Relaxed structures: NiPdSi2

In NiPdSi2 at 12 GPa, every Pd atom was replaced by Ir or Pt. Each began in the structure of NiPdSi2, and the atoms and the lattice relaxed at 12 GPa within its symmetry.

NiIrSi2 (P21), at 12 GPa, relaxed in PBEsol:
{"group": "P2_1", "cell": {"a": 4.478, "b": 4.583, "c": 4.559, "beta": 90.81}, "sites": [["Ir", "2a", 0.1017, 0.1503, 0.1657], ["Ni", "2a", 0.4065, 0.3393, 0.6602], ["Si", "2a", 0.111, 0.6535, 0.348], ["Si", "2a", 0.4103, 0.8569, 0.8288]]}

NiPtSi2 (P21), at 12 GPa, relaxed in PBEsol:
{"group": "P2_1", "cell": {"a": 4.261, "b": 4.952, "c": 4.642, "beta": 90.35}, "sites": [["Ni", "2a", 0.3798, 0.3235, 0.7218], ["Pt", "2a", 0.1271, 0.1562, 0.2266], ["Si", "2a", 0.1245, 0.6504, 0.3042], ["Si", "2a", 0.3796, 0.8699, 0.812]]}
